Relaxed structures: HfTiAu2

Hydrostatic pressure was applied to HfTiAu2. The atoms and the lattice relaxed at each pressure.

HfTiAu2 (P4mm), relaxed in mBEEF (VASP):
{"group": "P4mm", "cell": {"a": 3.39, "c": 6.123}, "sites": [["Au", "1a", 0, 0, 0.4889], ["Au", "1b", 0.5, 0.5, 0.7525], ["Hf", "1a", 0, 0, 0.988], ["Ti", "1b", 0.5, 0.5, 0.2736]]}

HfTiAu2 (P4mm), at 2.5 GPa, relaxed in r2SCAN (our DFT code):
{"group": "P4mm", "cell": {"a": 3.396, "c": 6.168}, "sites": [["Au", "1a", 0, 0, 0.4866], ["Au", "1b", 0.5, 0.5, 0.7516], ["Hf", "1a", 0, 0, 0.9901], ["Ti", "1b", 0.5, 0.5, 0.2746]]}

HfTiAu2 (P4mm), at 2.5 GPa, relaxed in PBEsol (our DFT code):
{"group": "P4mm", "cell": {"a": 3.374, "c": 6.107}, "sites": [["Au", "1a", 0, 0, 0.4871], ["Au", "1b", 0.5, 0.5, 0.7507], ["Hf", "1a", 0, 0, 0.9909], ["Ti", "1b", 0.5, 0.5, 0.2742]]}

HfTiAu2 (P4mm), at 2.5 GPa, relaxed in LDA (VASP):
{"group": "P4mm", "cell": {"a": 3.35, "c": 6.043}, "sites": [["Au", "1a", 0, 0, 0.4866], ["Au", "1b", 0.5, 0.5, 0.7518], ["Hf", "1a", 0, 0, 0.9911], ["Ti", "1b", 0.5, 0.5, 0.2734]]}

HfTiAu2 (P4mm), at 2.5 GPa, relaxed in r2SCAN+SOC (our DFT code):
{"group": "P4mm", "cell": {"a": 3.393, "c": 6.144}, "sites": [["Au", "1a", 0, 0, 0.487], ["Au", "1b", 0.5, 0.5, 0.7514], ["Hf", "1a", 0, 0, 0.9893], ["Ti", "1b", 0.5, 0.5, 0.2752]]}

HfTiAu2 (P4mm), at 2.5 GPa, relaxed in mBEEF (VASP):
{"group": "P4mm", "cell": {"a": 3.371, "c": 6.097}, "sites": [["Au", "1a", 0, 0, 0.489], ["Au", "1b", 0.5, 0.5, 0.7519], ["Hf", "1a", 0, 0, 0.9886], ["Ti", "1b", 0.5, 0.5, 0.2734]]}

HfTiAu2 (P4mm), at 5 GPa, relaxed in r2SCAN (our DFT code):
{"group": "P4mm", "cell": {"a": 3.379, "c": 6.14}, "sites": [["Au", "1a", 0, 0, 0.4868], ["Au", "1b", 0.5, 0.5, 0.7513], ["Hf", "1a", 0, 0, 0.9906], ["Ti", "1b", 0.5, 0.5, 0.2743]]}

HfTiAu2 (P4mm), at 5 GPa, relaxed in PBEsol (our DFT code):
{"group": "P4mm", "cell": {"a": 3.357, "c": 6.082}, "sites": [["Au", "1a", 0, 0, 0.4872], ["Au", "1b", 0.5, 0.5, 0.7505], ["Hf", "1a", 0, 0, 0.9915], ["Ti", "1b", 0.5, 0.5, 0.2738]]}

HfTiAu2 (P4mm), at 5 GPa, relaxed in LDA (VASP):
{"group": "P4mm", "cell": {"a": 3.334, "c": 6.02}, "sites": [["Au", "1a", 0, 0, 0.4867], ["Au", "1b", 0.5, 0.5, 0.7515], ["Hf", "1a", 0, 0, 0.9916], ["Ti", "1b", 0.5, 0.5, 0.273]]}

HfTiAu2 (P4mm), at 5 GPa, relaxed in r2SCAN+SOC (our DFT code):
{"group": "P4mm", "cell": {"a": 3.376, "c": 6.117}, "sites": [["Au", "1a", 0, 0, 0.4872], ["Au", "1b", 0.5, 0.5, 0.7512], ["Hf", "1a", 0, 0, 0.9898], ["Ti", "1b", 0.5, 0.5, 0.2748]]}

HfTiAu2 (P4mm), at 5 GPa, relaxed in mBEEF (VASP):
{"group": "P4mm", "cell": {"a": 3.353, "c": 6.073}, "sites": [["Au", "1a", 0, 0, 0.4891], ["Au", "1b", 0.5, 0.5, 0.7515], ["Hf", "1a", 0, 0, 0.9891], ["Ti", "1b", 0.5, 0.5, 0.2731]]}

HfTiAu2 (P4mm), at 7.5 GPa, relaxed in r2SCAN (our DFT code):
{"group": "P4mm", "cell": {"a": 3.363, "c": 6.114}, "sites": [["Au", "1a", 0, 0, 0.4869], ["Au", "1b", 0.5, 0.5, 0.751], ["Hf", "1a", 0, 0, 0.9911], ["Ti", "1b", 0.5, 0.5, 0.2739]]}

HfTiAu2 (P4mm), at 7.5 GPa, relaxed in PBEsol (our DFT code):
{"group": "P4mm", "cell": {"a": 3.341, "c": 6.057}, "sites": [["Au", "1a", 0, 0, 0.4872], ["Au", "1b", 0.5, 0.5, 0.7502], ["Hf", "1a", 0, 0, 0.9919], ["Ti", "1b", 0.5, 0.5, 0.2735]]}

HfTiAu2 (P4mm), at 7.5 GPa, relaxed in LDA (VASP):
{"group": "P4mm", "cell": {"a": 3.319, "c": 5.998}, "sites": [["Au", "1a", 0, 0, 0.4868], ["Au", "1b", 0.5, 0.5, 0.7514], ["Hf", "1a", 0, 0, 0.9921], ["Ti", "1b", 0.5, 0.5, 0.2727]]}

HfTiAu2 (P4mm), at 7.5 GPa, relaxed in r2SCAN+SOC (our DFT code):
{"group": "P4mm", "cell": {"a": 3.36, "c": 6.092}, "sites": [["Au", "1a", 0, 0, 0.4873], ["Au", "1b", 0.5, 0.5, 0.7509], ["Hf", "1a", 0, 0, 0.9903], ["Ti", "1b", 0.5, 0.5, 0.2744]]}

HfTiAu2 (P4mm), at 7.5 GPa, relaxed in mBEEF (VASP):
{"group": "P4mm", "cell": {"a": 3.337, "c": 6.049}, "sites": [["Au", "1a", 0, 0, 0.4892], ["Au", "1b", 0.5, 0.5, 0.7512], ["Hf", "1a", 0, 0, 0.9896], ["Ti", "1b", 0.5, 0.5, 0.2729]]}

HfTiAu2 (P4mm), at 10 GPa, relaxed in r2SCAN (our DFT code):
{"group": "P4mm", "cell": {"a": 3.348, "c": 6.089}, "sites": [["Au", "1a", 0, 0, 0.487], ["Au", "1b", 0.5, 0.5, 0.7508], ["Hf", "1a", 0, 0, 0.9915], ["Ti", "1b", 0.5, 0.5, 0.2736]]}

HfTiAu2 (P4mm), at 10 GPa, relaxed in PBEsol (our DFT code):
{"group": "P4mm", "cell": {"a": 3.326, "c": 6.034}, "sites": [["Au", "1a", 0, 0, 0.4873], ["Au", "1b", 0.5, 0.5, 0.7501], ["Hf", "1a", 0, 0, 0.9924], ["Ti", "1b", 0.5, 0.5, 0.2731]]}

HfTiAu2 (P4mm), at 10 GPa, relaxed in LDA (VASP):
{"group": "P4mm", "cell": {"a": 3.305, "c": 5.978}, "sites": [["Au", "1a", 0, 0, 0.4868], ["Au", "1b", 0.5, 0.5, 0.7512], ["Hf", "1a", 0, 0, 0.9926], ["Ti", "1b", 0.5, 0.5, 0.2723]]}

HfTiAu2 (P4mm), at 10 GPa, relaxed in r2SCAN+SOC (our DFT code):
{"group": "P4mm", "cell": {"a": 3.345, "c": 6.068}, "sites": [["Au", "1a", 0, 0, 0.4874], ["Au", "1b", 0.5, 0.5, 0.7507], ["Hf", "1a", 0, 0, 0.9907], ["Ti", "1b", 0.5, 0.5, 0.2741]]}

HfTiAu2 (P4mm), at 10 GPa, relaxed in mBEEF (VASP):
{"group": "P4mm", "cell": {"a": 3.321, "c": 6.026}, "sites": [["Au", "1a", 0, 0, 0.4892], ["Au", "1b", 0.5, 0.5, 0.7509], ["Hf", "1a", 0, 0, 0.9901], ["Ti", "1b", 0.5, 0.5, 0.2727]]}

HfTiAu2 (P4mm), at 10 GPa, relaxed in HSE06 (our DFT code):
{"group": "P4mm", "cell": {"a": 3.333, "c": 6.144}, "sites": [["Au", "1a", 0, 0, 0.4884], ["Au", "1b", 0.5, 0.5, 0.7487], ["Hf", "1a", 0, 0, 0.9922], ["Ti", "1b", 0.5, 0.5, 0.2736]]}
